Relaxed structures: Rh3Ni2

One point defect at a time was put into Rh3Ni2: Ni vacancy; Ni-on-Rh antisite (next to 8 Ni and 4 Rh); Rh vacancy (next to 4 Ni and 8 Rh). The perfect cell has 25 atoms. Its lattice was held, and the atoms relaxed.

Rh3Ni2 (I4/mmm), relaxed in r2SCAN:
{"group": "I4/mmm", "cell": {"a": 2.656, "c": 17.695}, "sites": [["Ni", "4e", 0, 0, 0.4022], ["Rh", "2a", 0, 0, 0], ["Rh", "4e", 0, 0, 0.1961]]}

Rh3Ni2 (I4/mmm), relaxed in PBEsol:
{"group": "I4/mmm", "cell": {"a": 2.637, "c": 17.741}, "sites": [["Ni", "4e", 0, 0, 0.402], ["Rh", "2a", 0, 0, 0], ["Rh", "4e", 0, 0, 0.1967]]}

A neutral Ni vacancy in Rh3Ni2 (I4/mmm), 25-atom cell, relaxed in r2SCAN:
{"group": "I4", "cell": {"a": 5.94, "c": 17.695}, "sites": [["Ni", "2a", 0, 0, 0.0027], ["Ni", "8c", 0.0982, 0.6985, 0.6978], ["Ni", "8c", 0.0998, 0.6994, 0.5026], ["Rh", "2a", 0, 0, 0.4028], ["Rh", "2a", 0, 0, 0.6005], ["Rh", "2a", 0, 0, 0.7958], ["Rh", "8c", 0.0991, 0.704, 0.1018], ["Rh", "8c", 0.0994, 0.7032, 0.2946], ["Rh", "8c", 0.1005, 0.7002, 0.9032]]}

A neutral Ni vacancy in Rh3Ni2 (I4/mmm), 25-atom cell, relaxed in PBEsol:
{"group": "I4", "cell": {"a": 5.895, "c": 17.741}, "sites": [["Ni", "2a", 0, 0, 0.0025], ["Ni", "8c", 0.0976, 0.699, 0.698], ["Ni", "8c", 0.0998, 0.6993, 0.5025], ["Rh", "2a", 0, 0, 0.4023], ["Rh", "2a", 0, 0, 0.6003], ["Rh", "2a", 0, 0, 0.7965], ["Rh", "8c", 0.0989, 0.7041, 0.102], ["Rh", "8c", 0.0993, 0.7029, 0.2951], ["Rh", "8c", 0.1003, 0.7, 0.9026]]}

A neutral Ni-on-Rh antisite (next to 8 Ni and 4 Rh) in Rh3Ni2 (I4/mmm), 25-atom cell, spin-polarized, relaxed in r2SCAN:
{"group": "I4/m", "cell": {"a": 5.94, "c": 17.695}, "sites": [["Ni", "2a", 0, 0, 0], ["Ni", "4e", 0, 0, 0.4025], ["Ni", "16i", 0.0983, 0.7065, 0.0965], ["Rh", "4e", 0, 0, 0.1971], ["Rh", "8h", 0.104, 0.6994, 0.5], ["Rh", "16i", 0.0991, 0.6992, 0.3041]]}

A neutral Ni-on-Rh antisite (next to 8 Ni and 4 Rh) in Rh3Ni2 (I4/mmm), 25-atom cell, spin-polarized, relaxed in PBEsol:
{"group": "I4/m", "cell": {"a": 5.895, "c": 17.741}, "sites": [["Ni", "2a", 0, 0, 0], ["Ni", "4e", 0, 0, 0.4021], ["Ni", "16i", 0.099, 0.7027, 0.0972], ["Rh", "4e", 0, 0, 0.197], ["Rh", "8h", 0.1031, 0.6986, 0.5], ["Rh", "16i", 0.1009, 0.6998, 0.3035]]}

A neutral Rh vacancy (next to 4 Ni and 8 Rh) in Rh3Ni2 (I4/mmm), 25-atom cell, relaxed in r2SCAN:
{"group": "I4", "cell": {"a": 5.94, "c": 17.695}, "sites": [["Ni", "2a", 0, 0, 0.002], ["Ni", "2a", 0, 0, 0.1984], ["Ni", "8c", 0.0994, 0.705, 0.5005], ["Ni", "8c", 0.1018, 0.6998, 0.6984], ["Rh", "2a", 0, 0, 0.5993], ["Rh", "2a", 0, 0, 0.7967], ["Rh", "8c", 0.0992, 0.7031, 0.2974], ["Rh", "8c", 0.1016, 0.6959, 0.9041], ["Rh", "8c", 0.102, 0.6998, 0.0997]]}

A neutral Rh vacancy (next to 4 Ni and 8 Rh) in Rh3Ni2 (I4/mmm), 25-atom cell, relaxed in PBEsol:
{"group": "I4", "cell": {"a": 5.895, "c": 17.741}, "sites": [["Ni", "2a", 0, 0, 0.0018], ["Ni", "2a", 0, 0, 0.1986], ["Ni", "8c", 0.0995, 0.7046, 0.5004], ["Ni", "8c", 0.1015, 0.6998, 0.6986], ["Rh", "2a", 0, 0, 0.5994], ["Rh", "2a", 0, 0, 0.7972], ["Rh", "8c", 0.0991, 0.7032, 0.2979], ["Rh", "8c", 0.1015, 0.6997, 0.0996], ["Rh", "8c", 0.1026, 0.6962, 0.9035]]}
